Orthorhombic SnGe2Pb2 from first principles

SnGe2Pb2 was modelled from SnGe2Si2 (Imm2; itself made from Ge by substitution) by replacing Si by Pb.

How was it computed?
Structure relaxed by r2SCAN in the program VASP. Relaxed separately: PBEsol (VASP) and the machine-learned potential SevenNet-0.

Computing times, on virtual CPUs of a shared AMD EPYC server
Method | k-points | One run
r2SCAN (VASP) | 7×7×7 | 4.3 min on 12 CPUs
PBEsol (VASP) | 7×7×7 | 3.4 min on 8 CPUs
MS0 (VASP) | 7×7×7 | 7 min on 8 CPUs
LAK (VASP) | 7×7×7 | 12 min on 1 CPU
HSE06 (VASP) | 4×4×4 | 65 min on 16 CPUs
SevenNet-0 | n/a | under 1 s on 1 CPU
One run is the wall time to compute the 10-atom cell from scratch, at fixed geometry with those k-points, plus any analysis of its bands, orbitals and charges, which differs between methods.

A machine-learned potential finds that this structure, once disturbed, distorts and gains at least 39 meV per atom. The density of states is a broadened average over interpolated bands, and can be 20% or more from the value at the Fermi level itself.

Where are the atoms?
{"space_group": "Imm2 (No. 44)", "abc_angstrom": [4.411, 4.473, 32.957], "angles": [90, 90, 90], "sites": [["Pb", "2a", 0, 0, 0.0026], ["Pb", "2b", 0, 0.5, 0.4407], ["Pb", "2b", 0.5, 0, 0.3429], ["Pb", "2b", 0, 0.5, 0.0607], ["Ge", "2a", 0, 0, 0.3921], ["Ge", "2b", 0, 0.5, 0.2417], ["Ge", "2a", 0, 0, 0.2024], ["Ge", "2b", 0.5, 0, 0.1625], ["Sn", "2a", 0, 0, 0.7874], ["Sn", "2a", 0, 0, 0.6171]]}

What does the calculation predict?
Property | Method and value
Formation energy (eV/atom) | r2SCAN gives 0.183, PBEsol gives 0.223, SevenNet-0 gives 0.181
Volume per atom (Å³) | r2SCAN gives 32.51, PBEsol gives 32.11, SevenNet-0 gives 33.92
Density of states at E_F (states/eV per atom) | r2SCAN gives 0.17, PBEsol gives 0.19

It has no band gap in r2SCAN.

What is known of its stability?
At 0 K, SevenNet-0 finds it unstable, with imaginary vibration in a supercell of 40 atoms (down to 27i cm⁻¹). In r2SCAN it is unstable against its elements.